Relaxed structures: VPO5

In VPO5, one P atom in 4 was replaced by Si, Ge or Sn. All runs used one cell of 28 atoms, in which the atoms and the lattice relaxed.

Si substituting for P in VPO5 (C2/m), 1 in 4, relaxed in PBEsol (VASP):
28
Lattice="0 -6.2286 0 -2.8542 3.1143 -6.0209 9.0187 0 0.0142" pbc="T T T"
O 4.745 -3.114 -5.385
O 0.358 0 -5.378
O -1.803 -1.245 -4.868
O -1.803 1.245 -4.868
V -1.491 -3.114 -4.66
O 2.618 -1.872 -4.745
V 2.95 0 -4.727
O 2.618 1.872 -4.745
P 3.49 -3.114 -4.484
P -0.959 0 -4.539
O 4.494 0 -4.445
O 0.037 -3.114 -4.299
O 6.716 -3.114 -3.06
O -0.556 0 -3.057
O 3.98 -3.114 -3.015
O 2.22 0 -2.968
O 6.103 0 -1.712
O 1.704 -3.114 -1.621
Si 7.132 -3.114 -1.472
P 2.659 0 -1.495
V 3.24 -3.114 -1.305
V 7.631 0 -1.339
O 3.527 -4.982 -1.196
O 8.018 -4.447 -1.171
O 8.018 -1.781 -1.171
O 3.527 -1.247 -1.196
O 5.742 -3.114 -0.564
O 1.389 0 -0.609

Ge substituting for P in VPO5 (C2/m), 1 in 4, spin-polarized, relaxed in PBEsol (VASP):
28
Lattice="0 -6.2565 0 -2.8875 3.1282 -6.027 9.196 0 -0.0181" pbc="T T T"
O 4.721 -3.128 -5.445
O 0.432 0 -5.373
O -1.732 -1.248 -4.903
O -1.732 1.248 -4.903
V -1.439 -3.128 -4.671
O 2.628 -1.881 -4.73
V 2.95 0 -4.742
O 2.628 1.881 -4.73
P -0.901 0 -4.555
P 3.504 -3.128 -4.502
O 4.51 0 -4.544
O 0.054 -3.128 -4.183
O 6.779 -3.128 -3.211
O -0.537 0 -3.062
O 4.037 -3.128 -3.044
O 2.298 0 -2.958
O 6.241 0 -1.844
O 1.811 -3.128 -1.587
Ge 7.229 -3.128 -1.507
P 2.77 0 -1.496
V 7.752 0 -1.398
V 3.356 -3.128 -1.31
O 3.638 -5.006 -1.213
O 8.229 -4.521 -1.172
O 8.229 -1.735 -1.172
O 3.638 -1.251 -1.213
O 5.711 -3.128 -0.572
O 1.517 0 -0.591

Sn substituting for P in VPO5 (C2/m), 1 in 4, spin-polarized, relaxed in PBEsol (VASP):
28
Lattice="0 -6.2919 0 -2.939 3.146 -5.9872 9.5878 0 -0.129" pbc="T T T"
O 4.746 -3.146 -5.539
O 0.569 0 -5.34
O -1.596 -1.25 -4.91
O -1.596 1.25 -4.91
V 2.992 0 -4.762
V -1.351 -3.146 -4.655
O 2.701 -1.894 -4.718
O 4.572 0 -4.691
O 2.701 1.894 -4.718
P 3.588 -3.146 -4.542
P -0.779 0 -4.539
O 0.074 -3.146 -3.984
O 7.048 -3.146 -3.489
O 4.189 -3.146 -3.102
O -0.462 0 -3.034
O 2.445 0 -2.961
O 6.63 0 -2.088
O 2.004 -3.146 -1.581
Sn 7.473 -3.146 -1.57
P 2.968 0 -1.514
V 8.112 0 -1.513
O 3.835 -5.037 -1.26
V 3.558 -3.146 -1.346
O 3.835 -1.255 -1.26
O 8.678 -4.632 -1.194
O 8.678 -1.66 -1.194
O 5.736 -3.146 -0.628
O 1.737 0 -0.584
